Relaxed structures: Ti7Al

One point defect at a time was put into Ti7Al: Ti vacancy (next to 2 Al and 10 Ti); Al-on-Ti antisite (next to 2 Al and 10 Ti). The perfect cell has 32 atoms. Its lattice was held, and the atoms relaxed.

A neutral Ti vacancy (next to 2 Al and 10 Ti) in Ti7Al (Fm-3m), 32-atom cell, relaxed in r2SCAN:
{"group": "Cmmm", "cell": {"a": 11.547, "b": 11.547, "c": 8.165}, "sites": [["Al", "4g", 0.248, 0.5, 0], ["Al", "4j", 0, 0.2477, 0.5], ["Ti", "2a", 0, 0, 0], ["Ti", "2c", 0, 0.5, 0.5], ["Ti", "2d", 0, 0, 0.5], ["Ti", "4e", 0.25, 0.25, 0], ["Ti", "4f", 0.25, 0.25, 0.5], ["Ti", "4h", 0.2487, 0.5, 0.5], ["Ti", "4i", 0, 0.2526, 0], ["Ti", "16r", 0.1251, 0.1268, 0.2446], ["Ti", "16r", 0.1257, 0.3728, 0.2573]]}

A neutral Ti vacancy (next to 2 Al and 10 Ti) in Ti7Al (Fm-3m), 32-atom cell, relaxed in PBEsol:
{"group": "Cmmm", "cell": {"a": 11.425, "b": 11.425, "c": 8.078}, "sites": [["Al", "4g", 0.2457, 0.5, 0], ["Al", "4j", 0, 0.247, 0.5], ["Ti", "2a", 0, 0, 0], ["Ti", "2c", 0, 0.5, 0.5], ["Ti", "2d", 0, 0, 0.5], ["Ti", "4e", 0.25, 0.25, 0], ["Ti", "4f", 0.25, 0.25, 0.5], ["Ti", "4h", 0.2498, 0.5, 0.5], ["Ti", "4i", 0, 0.2564, 0], ["Ti", "16r", 0.1248, 0.127, 0.2435], ["Ti", "16r", 0.1253, 0.3731, 0.2583]]}

A neutral Al-on-Ti antisite (next to 2 Al and 10 Ti) in Ti7Al (Fm-3m), 32-atom cell, relaxed in r2SCAN:
{"group": "Cmmm", "cell": {"a": 11.547, "b": 11.547, "c": 8.165}, "sites": [["Al", "2b", 0, 0.5, 0], ["Al", "4g", 0.2496, 0, 0], ["Al", "4j", 0, 0.2484, 0.5], ["Ti", "2a", 0, 0, 0], ["Ti", "2c", 0, 0.5, 0.5], ["Ti", "2d", 0, 0, 0.5], ["Ti", "4e", 0.25, 0.25, 0], ["Ti", "4f", 0.25, 0.25, 0.5], ["Ti", "4h", 0.2496, 0.5, 0.5], ["Ti", "4i", 0, 0.2522, 0], ["Ti", "16r", 0.1233, 0.3739, 0.2514], ["Ti", "16r", 0.1252, 0.1258, 0.2469]]}

A neutral Al-on-Ti antisite (next to 2 Al and 10 Ti) in Ti7Al (Fm-3m), 32-atom cell, relaxed in PBEsol:
{"group": "Cmmm", "cell": {"a": 11.425, "b": 11.425, "c": 8.078}, "sites": [["Al", "2b", 0, 0.5, 0], ["Al", "4g", 0.2497, 0, 0], ["Al", "4j", 0, 0.2482, 0.5], ["Ti", "2a", 0, 0, 0], ["Ti", "2c", 0, 0.5, 0.5], ["Ti", "2d", 0, 0, 0.5], ["Ti", "4e", 0.25, 0.25, 0], ["Ti", "4f", 0.25, 0.25, 0.5], ["Ti", "4h", 0.2499, 0.5, 0.5], ["Ti", "4i", 0, 0.252, 0], ["Ti", "16r", 0.1232, 0.3739, 0.2518], ["Ti", "16r", 0.1252, 0.1256, 0.2476]]}
